Relaxed structures: Pt3NiAl6

The amount of Hg in Pt3NiAl6 was varied, by putting it in place of one Al atom (site 1 of 6) in cells of 40 and 10 atoms. In each cell the atoms and the lattice relaxed.

Hg substituting for Al (site 1 of 6) in Pt3NiAl6 (P3m1), 4.17% Hg, relaxed in PBEsol:
{"group": "P3m1", "cell": {"a": 8.356, "c": 10.245}, "sites": [["Al", "1a", 0, 0, 0.4964], ["Al", "1b", "1/3", "2/3", 0.1729], ["Al", "1b", "1/3", "2/3", 0.6787], ["Al", "1c", "2/3", "1/3", 0.315], ["Al", "1c", "2/3", "1/3", 0.8263], ["Al", "3d", 0.0006, 0.5003, 0.0078], ["Al", "3d", 0.1656, 0.3313, 0.8286], ["Al", "3d", 0.1677, 0.3354, 0.3131], ["Al", "3d", 0.3331, 0.1665, 0.6777], ["Al", "3d", 0.3433, 0.1716, 0.1713], ["Al", "3d", 0.5, 0.0001, 0.4982], ["Hg", "1a", 0, 0, 0.0429], ["Ni", "1c", "2/3", "1/3", 0.0778], ["Ni", "3d", 0.1746, 0.3492, 0.077], ["Pt", "1b", "1/3", "2/3", 0.4172], ["Pt", "1b", "1/3", "2/3", 0.922], ["Pt", "1c", "2/3", "1/3", 0.5799], ["Pt", "3d", 0.1662, 0.3325, 0.5818], ["Pt", "3d", 0.3327, 0.1663, 0.4134], ["Pt", "3d", 0.3425, 0.1713, 0.9213]]}

Hg substituting for Al (site 1 of 6) in Pt3NiAl6 (P3m1), 16.7% Hg, relaxed in PBEsol:
10
Lattice="4.2313 0 0 -2.1156 3.6644 0 0 0 10.326" pbc="T T T"
Hg 0 0 0.289
Ni 0 2.443 0.914
Al 2.116 1.221 1.769
Al 0 2.443 3.278
Pt 2.116 1.221 4.277
Al 0 0 5.131
Pt 0 2.443 5.967
Al 2.116 1.221 6.941
Al 0 2.443 8.527
Pt 2.116 1.221 9.374
